Relaxed structures from a DFT study of interstitial W in C (Fd-3m)

They can include metastable forms and reference structures, such as a clean host or a free molecule. Learned potentials proposed many of the starting structures, and made any amorphous part.

A periodic cell (C280W, charge -1, net moment 1 μB), relaxed in r2SCAN with forces of up to 0.25 eV/Å left:
281
Lattice="0 -7.1195 10.6792 -7.1195 -10.6792 0 10.6792 0 -7.1195" pbc="T T T"
C 4.005 -10.227 -6.679
C 9.346 -1.315 -6.688
C 3.118 -9.336 -5.783
C 4.894 -7.563 -5.783
C 6.672 -5.789 -5.787
C 8.421 -3.991 -5.807
C 8.461 -0.43 -5.783
C 2.23 -10.222 -4.891
C 4.007 -8.451 -4.891
C 5.784 -6.678 -4.893
C 7.554 -4.893 -4.899
C 5.795 -3.121 -4.891
C 9.263 -3.035 -4.921
C 7.558 -1.31 -4.889
C 3.109 -11.107 -3.999
C 1.344 -9.333 -3.993
C 4.891 -9.341 -4
C 3.119 -7.561 -3.996
C 6.668 -7.569 -4.003
C 4.897 -5.788 -3.999
C 6.67 -4.001 -4.001
C 4.907 -2.233 -3.989
C 8.415 -2.173 -4.006
C 6.692 -0.428 -3.981
C 2.194 -11.97 -3.106
C 0.449 -10.218 -3.098
C 4.002 -10.224 -3.107
C 5.781 -8.455 -3.11
C 2.228 -8.446 -3.103
C 0.448 -6.672 -3.108
C 4.007 -6.674 -3.104
C 7.558 -6.678 -3.117
C 2.23 -4.899 -3.104
C 5.785 -4.895 -3.111
C 4.011 -3.122 -3.106
C 7.534 -3.081 -3.114
C 5.784 -1.326 -3.105
C 3.066 -12.836 -2.213
C -2.232 -11.119 -2.227
C 1.323 -11.095 -2.212
C 4.892 -11.112 -2.219
C -0.449 -9.336 -2.22
C 3.114 -9.332 -2.21
C 1.334 -7.56 -2.213
C 4.894 -7.562 -2.214
C -0.45 -5.785 -2.227
C 3.116 -5.787 -2.211
C 6.676 -5.782 -2.224
C 1.336 -4.01 -2.219
C 4.896 -4.007 -2.217
C 8.408 -3.949 -2.223
C 3.116 -2.228 -2.223
C 6.66 -2.209 -2.222
C -1.365 -6.677 -1.359
C 2.196 -13.75 -1.317
C 0.431 -12.003 -1.334
C 3.993 -11.981 -1.321
C -1.346 -10.232 -1.338
C 2.219 -10.214 -1.318
C 5.783 -10.226 -1.331
C -3.131 -8.455 -1.348
C 0.432 -8.449 -1.333
C 4.001 -8.445 -1.315
C 7.572 -8.45 -1.34
C 2.223 -6.673 -1.316
C 5.794 -6.671 -1.335
C 0.443 -4.896 -1.33
C 4.009 -4.898 -1.325
C 7.56 -4.879 -1.336
C 2.225 -3.116 -1.332
C 5.782 -3.11 -1.333
C 4.001 -1.333 -1.337
C -0.456 -11.131 -0.457
C -2.25 -9.349 -0.459
C -4.015 -7.564 -0.452
C -0.493 -7.566 -0.479
C -2.261 -5.782 -0.479
C -0.459 -3.995 -0.466
C 6.687 -3.995 -0.45
C 1.328 -2.204 -0.467
C 3.068 -14.615 -0.359
C 1.323 -12.879 -0.437
C 4.89 -12.864 -0.422
C -4.014 -11.125 -0.449
C 3.111 -11.098 -0.429
C 1.323 -9.332 -0.43
C 4.898 -9.333 -0.435
C 6.688 -7.561 -0.447
C 3.107 -7.549 -0.41
C 1.325 -5.799 -0.427
C 4.917 -5.782 -0.445
C 8.449 -5.775 -0.436
C 3.115 -4.013 -0.433
C 4.889 -2.223 -0.447
C -1.342 -12.017 0.442
C 0.427 -10.26 0.427
C -3.131 -10.242 0.44
C -4.901 -8.454 0.441
C -1.37 -8.473 0.423
C 5.806 -8.451 0.444
C -3.129 -6.678 0.434
C 0.361 -6.683 0.399
C 7.577 -6.667 0.444
C -1.399 -4.89 0.393
C 5.824 -4.883 0.43
C 0.439 -3.074 0.404
C 4.013 -3.113 0.444
C 2.218 -1.334 0.441
C 0.448 -13.779 0.45
C 3.992 -13.752 0.48
C 2.223 -11.998 0.453
C 5.776 -11.991 0.452
C 4.003 -10.211 0.46
C 2.199 -8.425 0.491
C 4.041 -6.669 0.459
C 2.225 -4.91 0.479
C 9.324 -4.87 0.474
C -4.014 -12.916 1.34
C -0.432 -12.888 1.338
C -5.79 -11.118 1.332
C -2.251 -11.148 1.333
C 1.339 -11.123 1.333
C 4.897 -11.107 1.345
C -0.511 -9.434 1.286
C -4.017 -9.348 1.332
C 6.691 -9.344 1.331
C -2.246 -7.572 1.326
C 1.128 -7.619 1.315
C 4.938 -7.567 1.34
C 8.471 -7.558 1.324
C -0.53 -5.759 1.26
C 6.704 -5.779 1.333
C 10.235 -5.772 1.331
C 1.304 -3.966 1.293
C 4.978 -3.968 1.304
C -0.461 -2.19 1.317
C 1.329 -14.67 1.353
C 3.117 -12.877 1.357
C 3.118 -9.32 1.363
C 3.254 -5.739 1.362
C 0.219 -4.699 1.989
C 0.326 -8.604 2.14
C 4.005 -15.566 2.222
C -1.299 -13.771 2.223
C 2.228 -13.78 2.236
C -6.681 -12 2.222
C -3.129 -12.028 2.226
C 0.455 -12.008 2.226
C 4.01 -12.002 2.238
C -1.372 -10.277 2.213
C -4.902 -10.235 2.225
C 2.237 -10.245 2.225
C 5.804 -10.239 2.225
C -3.129 -8.464 2.222
C 4.077 -8.467 2.243
C 7.588 -8.454 2.217
C -1.354 -6.684 2.22
C 5.843 -6.677 2.226
C 9.353 -6.663 2.217
C 7.577 -4.881 2.235
C 4.166 -4.832 2.163
C 2.217 -3.135 2.235
C 1.413 -6.817 2.478
C 2.728 -6.399 2.602
C -0.566 -3.868 3.043
C 1.348 -16.454 3.116
C -0.419 -14.669 3.125
C 3.119 -14.676 3.118
C -5.793 -12.889 3.126
C -2.217 -12.905 3.116
C 1.344 -12.895 3.123
C 4.897 -12.902 3.117
C -4.016 -11.131 3.117
C -0.448 -11.134 3.112
C 3.131 -11.126 3.123
C 6.678 -11.128 3.104
C -2.253 -9.373 3.113
C 1.348 -9.388 3.088
C 4.944 -9.366 3.122
C 8.463 -9.341 3.105
C -0.504 -7.719 3.062
C 6.716 -7.571 3.117
C -2.244 -5.785 3.123
C 5.011 -5.789 3.127
C 3.231 -4.036 3.066
C 3.352 -7.6 3.217
C 0.703 -7.172 3.687
W 0.83 -5.292 3.669
C 2.737 -5.307 3.676
C -1.285 -15.565 4.018
C 2.234 -15.565 4.008
C -3.099 -13.806 4.005
C 0.461 -13.784 4.013
C 4.009 -13.792 4.008
C -4.899 -12.011 4.006
C -1.332 -12.017 4.006
C 2.237 -12.013 4.012
C 5.793 -12.021 4.004
C 4.044 -10.259 4.012
C -3.129 -10.247 4.003
C 0.454 -10.248 4
C 7.563 -10.235 3.993
C -1.364 -8.497 3.999
C 2.334 -8.526 4.016
C 5.845 -8.482 4.019
C 7.587 -6.666 4.009
C -1.432 -4.841 4.028
C 0.389 -3.008 4.03
C 4.221 -6.767 4.106
C -0.411 -16.457 4.912
C -2.203 -14.685 4.899
C 1.347 -14.676 4.903
C -4.011 -12.91 4.891
C -0.438 -12.902 4.899
C 3.123 -12.904 4.902
C -2.228 -11.129 4.894
C 1.345 -11.131 4.899
C 4.914 -11.139 4.898
C -0.443 -9.364 4.89
C 3.175 -9.392 4.904
C 6.698 -9.354 4.896
C -4.007 -9.344 4.896
C 1.412 -7.693 4.87
C -2.221 -7.563 4.885
C 3.279 -5.872 4.899
C -5.93 -14.515 5.037
C 5.019 -7.615 4.956
C -0.579 -5.601 5.034
C 2.242 -6.684 5.749
C -3.085 -15.58 5.785
C 0.463 -15.565 5.797
C -4.915 -13.768 5.795
C -1.326 -13.792 5.787
C 2.233 -13.791 5.793
C -3.118 -12.017 5.78
C 0.452 -12.015 5.789
C 4.015 -12.02 5.791
C 2.246 -10.252 5.791
C -1.331 -10.242 5.781
C 0.466 -8.483 5.772
C 4.043 -8.475 5.801
C -1.329 -6.657 5.777
C 5.835 -6.675 5.822
C 0.352 -4.778 5.898
C -0.426 -7.556 6.649
C -2.206 -16.461 6.686
C -4.015 -14.683 6.656
C -0.439 -14.679 6.681
C -2.227 -12.904 6.67
C 1.34 -12.904 6.682
C -4.006 -11.117 6.673
C -0.442 -11.128 6.674
C 3.123 -11.135 6.684
C 1.344 -9.36 6.676
C -2.217 -9.342 6.665
C 3.122 -7.57 6.671
C 1.318 -5.757 6.658
C -3.128 -13.795 7.549
C -1.321 -8.448 7.545
C 0.45 -6.663 7.545
C -3.115 -17.351 7.561
C -4.902 -15.566 7.55
C -1.333 -15.569 7.569
C -1.334 -12.015 7.56
C -3.107 -10.231 7.555
C 0.452 -10.24 7.565
C 2.23 -8.458 7.56
C -4.015 -16.459 8.442
C -2.243 -14.681 8.438
C -4.017 -12.898 8.441
C -2.226 -11.123 8.442
C -0.44 -9.337 8.44
C 1.335 -7.555 8.438
C -5.79 -14.671 8.454
C -4.9 -17.351 9.335
C -4.899 -13.79 9.34
C -3.129 -12.016 9.323
C -1.333 -10.228 9.327
C 0.447 -8.439 9.324
C -5.788 -16.459 10.229
C -0.443 -7.551 10.222

A periodic cell (C280W, charge +2), relaxed in r2SCAN with forces of up to 0.17 eV/Å left:
281
Lattice="0 -7.1195 10.6792 -7.1195 -10.6792 0 10.6792 0 -7.1195" pbc="T T T"
C 4.026 -10.245 -6.691
C 9.341 -1.355 -6.668
C 3.121 -9.35 -5.798
C 4.896 -7.555 -5.78
C 6.675 -5.784 -5.78
C 8.448 -4.014 -5.775
C 8.459 -0.449 -5.789
C 2.23 -10.238 -4.901
C 4.009 -8.457 -4.899
C 5.789 -6.675 -4.89
C 7.565 -4.902 -4.888
C 5.827 -3.126 -4.941
C 9.32 -3.123 -4.866
C 7.569 -1.338 -4.898
C 4.979 -2.256 -4.054
C 3.107 -11.123 -3.997
C 1.341 -9.344 -4.011
C 4.892 -9.34 -3.999
C 3.117 -7.571 -4.009
C 6.676 -7.56 -3.994
C 4.899 -5.797 -4.007
C 6.682 -4.011 -4.005
C 8.442 -2.227 -3.991
C 6.683 -0.439 -4.011
C 4.126 -3.234 -3.251
C 2.217 -12.011 -3.109
C 0.451 -10.231 -3.117
C 4.001 -10.231 -3.112
C 2.228 -8.457 -3.117
C 5.783 -8.453 -3.11
C 0.455 -6.677 -3.116
C 4.007 -6.682 -3.115
C 7.566 -6.675 -3.105
C 2.233 -4.918 -3.109
C 5.791 -4.906 -3.113
C 7.557 -3.115 -3.107
C 5.793 -1.338 -3.117
C 3.108 -12.899 -2.224
C -2.234 -11.112 -2.228
C 1.331 -11.121 -2.223
C 4.89 -11.121 -2.226
C -0.437 -9.337 -2.227
C 3.114 -9.344 -2.224
C 1.339 -7.569 -2.225
C 4.895 -7.567 -2.222
C -0.445 -5.795 -2.222
C 3.117 -5.798 -2.219
C 6.677 -5.788 -2.22
C 1.323 -4.038 -2.205
C 4.89 -4.006 -2.218
C 8.449 -4.005 -2.219
C 6.669 -2.222 -2.218
C 2.777 -1.988 -1.625
C 2.218 -13.787 -1.336
C 0.44 -12.01 -1.333
C 4.001 -12.009 -1.338
C -1.333 -10.225 -1.331
C 2.223 -10.232 -1.335
C 5.782 -10.234 -1.337
C 0.45 -8.455 -1.332
C 4.005 -8.456 -1.334
C 7.564 -8.459 -1.333
C -3.064 -8.389 -1.331
C -1.323 -6.667 -1.329
C 2.226 -6.685 -1.329
C 5.785 -6.677 -1.333
C 0.435 -4.922 -1.319
C 3.997 -4.902 -1.327
C 7.561 -4.893 -1.333
C 5.769 -3.102 -1.332
C 3.995 -1.265 -1.206
C 2.15 -3.208 -1.139
C 3.112 -14.669 -0.452
C 4.893 -12.895 -0.453
C 1.33 -12.9 -0.447
C -0.448 -11.121 -0.442
C 3.112 -11.122 -0.448
C -3.995 -11.024 -0.365
C -2.214 -9.32 -0.436
C 1.335 -9.345 -0.444
C 4.895 -9.345 -0.447
C -0.44 -7.565 -0.44
C 3.116 -7.569 -0.443
C 6.677 -7.567 -0.446
C -3.995 -7.539 -0.439
C -2.23 -5.792 -0.438
C 1.334 -5.804 -0.43
C 4.896 -5.788 -0.443
C 8.455 -5.785 -0.443
C 3.112 -4.051 -0.385
C -0.475 -4.047 -0.417
C 6.667 -4.001 -0.445
C 4.89 -2.215 -0.413
C 1.23 -2.366 -0.257
C 0.439 -13.79 0.44
C 4.003 -13.781 0.436
C 2.222 -12.011 0.439
C 5.783 -12.012 0.439
C 0.443 -10.232 0.444
C 4.004 -10.234 0.44
C 2.225 -8.458 0.445
C 5.787 -8.458 0.441
C 4.006 -6.68 0.447
C 7.57 -6.679 0.441
C 5.784 -4.894 0.444
C 9.339 -4.882 0.438
C -1.334 -12.007 0.46
C -3.107 -10.183 0.493
C -4.886 -8.424 0.462
C -1.328 -8.447 0.452
C -3.114 -6.669 0.454
C 0.444 -6.685 0.455
C -1.35 -4.92 0.461
C 2.219 -4.931 0.485
C 4.001 -3.119 0.47
C 2.186 -1.328 0.51
C 0.374 -3.194 0.559
C 1.332 -14.681 1.326
C -0.446 -12.903 1.335
C 3.112 -12.9 1.325
C -2.225 -11.111 1.349
C 1.332 -11.125 1.329
C 4.894 -11.125 1.327
C -0.446 -9.344 1.336
C 3.116 -9.346 1.33
C 6.676 -9.349 1.328
C -2.226 -7.562 1.343
C 1.335 -7.571 1.339
C 4.9 -7.567 1.329
C 8.463 -7.574 1.329
C -0.45 -5.8 1.35
C 6.681 -5.786 1.327
C 10.232 -5.749 1.333
C 4.897 -4.005 1.341
C -4.014 -12.9 1.356
C -5.798 -11.117 1.362
C -4.007 -9.315 1.361
C 3.116 -5.801 1.35
C 1.318 -4.048 1.389
C -0.479 -2.245 1.381
C 4.006 -15.546 2.221
C -1.332 -13.795 2.224
C 2.223 -13.796 2.21
C -6.692 -12.014 2.244
C -3.118 -12.008 2.233
C 0.442 -12.018 2.215
C 4.005 -12.016 2.214
C -4.9 -10.223 2.239
C -1.338 -10.231 2.227
C 2.224 -10.237 2.215
C 5.787 -10.239 2.216
C 0.442 -8.458 2.224
C 4.008 -8.456 2.216
C 7.572 -8.462 2.216
C -3.119 -8.442 2.238
C -1.337 -6.681 2.234
C 2.226 -6.684 2.231
C 5.793 -6.674 2.213
C 9.366 -6.691 2.209
C 4.007 -4.894 2.224
C 7.572 -4.901 2.214
C 2.215 -3.117 2.239
C 0.435 -4.921 2.257
C 1.351 -16.472 3.104
C -0.438 -14.689 3.104
C 3.114 -14.677 3.105
C -5.793 -12.9 3.122
C -2.225 -12.902 3.111
C 1.331 -12.918 3.092
C 4.895 -12.904 3.106
C -4.011 -11.119 3.119
C -0.453 -11.13 3.102
C 3.112 -11.132 3.097
C 6.673 -11.131 3.108
C 8.448 -9.364 3.111
C -2.236 -9.342 3.112
C 1.328 -9.35 3.102
C 4.903 -9.343 3.098
C -0.449 -7.571 3.117
C 3.12 -7.563 3.104
C 6.691 -7.564 3.095
C -2.225 -5.789 3.124
C 1.334 -5.796 3.127
C 4.906 -5.778 3.099
C -0.455 -4.013 3.132
C 3.116 -3.995 3.108
C -1.325 -15.572 3.993
C 2.234 -15.579 3.993
C -3.113 -13.787 3.997
C 0.448 -13.805 3.991
C 4.007 -13.8 3.992
C -4.9 -12.009 4.004
C -1.338 -12.019 3.998
C 2.222 -12.046 3.969
C 5.788 -12.02 3.994
C -3.122 -10.234 4.003
C 0.429 -10.246 3.979
C 4.015 -10.245 3.98
C 7.569 -10.244 3.998
C -1.353 -8.459 3.993
C 2.22 -8.45 3.982
C 5.81 -8.452 3.976
C 0.443 -6.681 4.011
C 4.016 -6.657 3.978
C 7.579 -6.677 3.992
C -1.34 -4.899 4.016
C 2.226 -4.874 3.987
C 0.437 -3.108 4.006
C 1.307 -11.188 4.831
C 3.109 -9.34 4.83
C 4.944 -7.532 4.843
C -0.424 -16.456 4.879
C -2.216 -14.675 4.88
C 1.342 -14.69 4.883
C -4.007 -12.896 4.886
C -0.449 -12.922 4.878
C 3.116 -12.927 4.868
C -2.236 -11.13 4.886
C 4.904 -11.134 4.872
C -0.484 -9.353 4.86
C -4.007 -9.345 4.896
C 6.696 -9.348 4.871
C -2.224 -7.568 4.901
C 1.338 -7.567 4.89
C -0.443 -5.786 4.902
C 3.126 -5.739 4.851
C 1.335 -3.984 4.882
C 4.016 -12.058 5.738
C 2.175 -10.329 5.679
C 4.083 -8.411 5.693
C 2.233 -6.601 5.734
C 0.459 -15.571 5.776
C -3.099 -15.546 5.767
C -4.893 -13.777 5.772
C -1.332 -13.798 5.774
C 2.231 -13.805 5.775
C 0.429 -12.052 5.768
C -3.12 -12.016 5.777
C -1.355 -10.253 5.775
C 0.399 -8.469 5.752
C -1.328 -6.678 5.796
C 5.815 -6.654 5.771
C 0.445 -4.863 5.767
C 1.084 -9.544 6.513
C 3.253 -7.3 6.549
C 3.144 -11.211 6.63
C 1.351 -5.711 6.635
C -2.167 -16.406 6.66
C -3.994 -14.653 6.657
C -0.425 -14.673 6.666
C -2.235 -12.916 6.665
C 1.337 -12.917 6.668
C -0.497 -11.195 6.664
C -4.009 -11.126 6.668
C -2.229 -9.355 6.672
C -0.427 -7.577 6.696
W 2.714 -8.985 7.215
C -4.872 -15.516 7.546
C 0.466 -6.589 7.54
C -3.044 -17.253 7.552
C -1.3 -15.542 7.559
C -3.111 -13.784 7.557
C -1.363 -12.052 7.56
C 0.358 -10.337 7.55
C -3.121 -10.245 7.562
C -1.334 -8.476 7.577
C -3.919 -16.336 8.446
C -5.782 -14.659 8.446
C -4.01 -12.904 8.449
C 1.497 -7.129 8.405
C -2.194 -14.65 8.452
C -2.253 -11.16 8.454
C -0.517 -9.448 8.463
C 1.567 -8.401 8.717
C -4.893 -13.784 9.34
C -3.128 -12.031 9.343
C -4.779 -17.159 9.36
C -1.382 -10.298 9.352
C 0.352 -8.715 9.435
C -5.774 -16.399 10.248
C -0.426 -7.604 10.222

A periodic cell (C280W, charge +2), relaxed in r2SCAN with forces of up to 0.26 eV/Å left:
281
Lattice="0 -7.1195 10.6792 -7.1195 -10.6792 0 10.6792 0 -7.1195" pbc="T T T"
C 4.014 -10.238 -6.666
C 9.352 -1.318 -6.646
C 3.13 -9.352 -5.778
C 4.892 -7.571 -5.766
C 6.669 -5.783 -5.77
C 8.452 -3.999 -5.771
C 8.466 -0.443 -5.768
C 2.249 -10.247 -4.884
C 4.012 -8.463 -4.882
C 5.785 -6.679 -4.882
C 7.564 -4.895 -4.885
C 5.784 -3.113 -4.884
C 9.347 -3.114 -4.886
C 7.57 -1.335 -4.884
C 3.131 -11.135 -3.995
C 1.366 -9.37 -4.005
C 4.905 -9.354 -3.993
C 3.123 -7.569 -3.998
C 6.678 -7.571 -3.997
C 4.897 -5.786 -3.997
C 6.676 -4.005 -3.999
C 4.896 -2.223 -4
C 8.458 -2.227 -3.997
C 6.679 -0.448 -4.001
C 2.231 -12.018 -3.11
C 0.453 -10.24 -3.116
C 4.019 -10.243 -3.104
C 2.234 -8.461 -3.115
C 5.792 -8.466 -3.104
C 0.473 -6.667 -3.138
C 4.01 -6.676 -3.111
C 7.565 -6.678 -3.112
C 2.235 -4.888 -3.112
C 5.788 -4.896 -3.111
C 4.01 -3.112 -3.111
C 7.567 -3.117 -3.111
C 5.788 -1.336 -3.113
C 3.12 -12.907 -2.223
C -2.221 -11.125 -2.225
C 1.339 -11.127 -2.223
C 4.911 -11.138 -2.205
C -0.441 -9.347 -2.227
C 3.121 -9.347 -2.219
C 1.339 -7.565 -2.226
C 4.897 -7.568 -2.22
C 3.12 -5.783 -2.224
C 6.677 -5.787 -2.224
C -0.397 -5.738 -2.184
C 1.358 -3.983 -2.22
C 4.899 -4.005 -2.225
C 8.457 -4.007 -2.225
C 3.125 -2.219 -2.223
C 6.678 -2.226 -2.225
C 2.229 -13.797 -1.338
C 0.449 -12.016 -1.338
C 4.005 -12.014 -1.328
C -1.335 -10.235 -1.337
C 2.224 -10.233 -1.336
C 5.757 -10.206 -1.299
C -3.146 -8.486 -1.301
C 7.564 -8.454 -1.328
C 0.441 -8.448 -1.342
C 3.993 -8.443 -1.329
C -1.352 -6.655 -1.312
C 2.224 -6.668 -1.336
C 5.786 -6.676 -1.336
C 0.478 -4.86 -1.3
C 4.009 -4.894 -1.337
C 7.568 -4.898 -1.338
C 2.239 -3.106 -1.329
C 5.79 -3.117 -1.339
C 4.011 -1.335 -1.335
C 1.341 -12.906 -0.452
C -0.441 -11.125 -0.451
C 4.896 -5.788 -0.452
C 6.68 -4.009 -0.453
C 4.902 -2.227 -0.451
C 3.113 -14.69 -0.448
C 4.883 -12.894 -0.434
C -4.002 -11.129 -0.443
C 3.112 -11.119 -0.443
C -2.228 -9.356 -0.435
C 1.333 -9.34 -0.45
C 4.865 -9.318 -0.432
C -4.027 -7.571 -0.413
C -0.446 -7.56 -0.446
C 3.106 -7.559 -0.447
C 6.671 -7.562 -0.442
C -2.238 -5.772 -0.424
C 1.345 -5.778 -0.434
C 8.455 -5.788 -0.448
C -0.439 -3.981 -0.414
C 3.123 -4.004 -0.447
C 1.342 -2.221 -0.439
C 0.455 -13.8 0.431
C 3.998 -13.801 0.448
C -1.327 -12.018 0.435
C 2.23 -12.014 0.437
C -3.114 -10.243 0.45
C 0.447 -10.231 0.435
C -1.338 -8.451 0.442
C 2.215 -8.448 0.444
C 0.442 -6.667 0.447
C 4 -6.676 0.437
C 7.567 -6.677 0.443
C 2.233 -4.893 0.446
C 5.791 -4.903 0.432
C 9.346 -4.901 0.44
C 4.014 -3.12 0.437
C 2.232 -1.339 0.447
C 3.98 -10.222 0.462
C -4.9 -8.464 0.465
C 5.772 -8.435 0.459
C -3.124 -6.674 0.461
C -1.335 -4.885 0.461
C 0.455 -3.108 0.46
C 5.67 -12.003 0.566
C 1.343 -14.691 1.323
C -3.997 -12.912 1.325
C -0.429 -12.912 1.312
C 3.114 -12.905 1.335
C -5.776 -11.13 1.338
C -2.216 -11.13 1.326
C 1.345 -11.122 1.317
C -4.003 -9.352 1.343
C -0.443 -9.341 1.325
C 3.099 -9.336 1.34
C -2.226 -7.562 1.337
C 1.329 -7.562 1.334
C 4.885 -7.563 1.333
C 8.453 -7.557 1.346
C -0.446 -5.781 1.34
C 3.115 -5.796 1.321
C 6.679 -5.793 1.324
C 10.23 -5.791 1.337
C 1.338 -4.006 1.335
C 4.905 -4.019 1.313
C -0.44 -2.222 1.347
C 4.826 -11.106 1.403
C 6.656 -9.277 1.405
C 3.995 -15.584 2.233
C -1.315 -13.813 2.19
C 2.24 -13.802 2.209
C -6.667 -12.02 2.227
C -3.102 -12.026 2.207
C 0.474 -12.018 2.19
C -4.888 -10.243 2.229
C -1.323 -10.234 2.207
C 2.218 -10.232 2.227
C -3.112 -8.454 2.223
C 0.441 -8.453 2.223
C 3.997 -8.453 2.229
C -1.336 -6.673 2.226
C 2.222 -6.678 2.221
C 5.786 -6.688 2.212
C 9.348 -6.675 2.23
C 0.447 -4.895 2.227
C 4.01 -4.923 2.193
C 7.578 -4.908 2.207
C 2.23 -3.127 2.211
C 3.967 -12.011 2.267
C 5.764 -10.215 2.265
C 7.563 -8.419 2.268
C 1.344 -16.469 3.114
C -0.423 -14.705 3.08
C 3.118 -14.69 3.118
C -5.785 -12.914 3.103
C -2.199 -12.93 3.062
C 1.368 -12.909 3.082
C -3.994 -11.135 3.104
C -0.403 -11.126 3.063
C 3.097 -11.119 3.136
C 6.661 -11.112 3.144
C -2.218 -9.339 3.1
C 1.334 -9.341 3.113
C 4.883 -9.335 3.136
C -0.447 -7.562 3.112
C 3.109 -7.568 3.114
C 6.675 -7.553 3.132
C -2.225 -5.786 3.119
C 1.332 -5.791 3.111
C 4.899 -5.819 3.081
C -0.445 -4.007 3.116
C 3.118 -4.05 3.064
C 4.854 -12.905 3.164
C 8.456 -9.304 3.164
C -1.32 -15.637 3.945
C -3.102 -13.873 3.91
C 0.509 -13.809 3.945
C -1.259 -12.026 3.911
C 2.243 -15.586 4.002
C 3.989 -13.8 4.033
C -4.889 -12.032 3.982
C 2.224 -12.015 4.01
C 5.771 -12.011 4.029
C -3.098 -10.238 3.981
C 0.451 -10.234 3.995
C 3.998 -10.23 4.02
C 7.562 -10.222 4.029
C -1.334 -8.453 4
C 2.222 -8.455 4.005
C 5.783 -8.451 4.018
C 0.443 -6.677 4.003
C 4.005 -6.686 3.997
C 7.577 -6.681 4.01
C -1.335 -4.897 4.005
C 2.226 -4.907 3.993
C 0.445 -3.119 4.001
C -2.202 -14.762 4.799
C -4 -13.003 4.762
C -0.368 -12.925 4.799
C -2.132 -11.13 4.765
C -0.429 -16.49 4.88
C 1.368 -14.699 4.877
C 3.11 -12.905 4.908
C 1.34 -11.119 4.893
C 4.889 -11.12 4.911
C -3.992 -9.359 4.913
C -0.442 -9.337 4.887
C 3.115 -9.34 4.9
C 6.673 -9.34 4.911
C -2.225 -7.568 4.895
C 1.333 -7.565 4.891
C 4.895 -7.567 4.897
C -0.45 -5.79 4.892
C 3.111 -5.797 4.885
C 1.327 -4.013 4.886
C -2.897 -12.241 5.374
C -1.136 -13.992 5.507
C -3.113 -15.595 5.772
C 0.506 -15.63 5.763
C -4.901 -13.805 5.771
C 2.235 -13.801 5.786
C 0.463 -12.014 5.778
C 4.004 -12.014 5.796
C -1.328 -10.228 5.774
C 2.231 -10.226 5.788
C 4.007 -8.453 5.788
C 0.449 -8.45 5.783
C -1.337 -6.68 5.785
C 2.22 -6.682 5.783
C 5.791 -6.685 5.78
C 0.437 -4.904 5.78
C -0.369 -14.758 6.606
C -3.28 -11.85 6.553
C -2.228 -16.478 6.663
C -4.091 -14.751 6.675
C 1.351 -12.897 6.667
C 3.119 -11.118 6.679
C -0.379 -11.036 6.678
C -2.238 -9.332 6.689
C 1.363 -9.313 6.678
C -0.45 -7.569 6.676
C 3.12 -7.56 6.675
C 1.305 -5.814 6.673
C -4.173 -10.952 6.911
W -1.961 -13.166 6.95
C -1.339 -15.6 7.54
C -3.115 -17.358 7.566
C -4.953 -15.628 7.566
C 0.498 -10.173 7.569
C -1.333 -8.447 7.574
C 2.241 -8.439 7.568
C 0.432 -6.689 7.567
C -3.442 -13.953 7.733
C -1.173 -11.686 7.737
C -3.129 -10.118 7.687
C -4.022 -16.482 8.458
C -5.812 -14.698 8.471
C -2.267 -14.729 8.493
C -0.432 -9.314 8.475
C 1.337 -7.563 8.459
C -4.119 -12.913 8.555
C -2.217 -11.009 8.556
C -4.897 -17.362 9.352
C -4.963 -13.803 9.422
C -3.128 -12.001 9.379
C -1.327 -10.166 9.423
C 0.454 -8.441 9.357
C -5.784 -16.468 10.242
C -0.439 -7.558 10.246
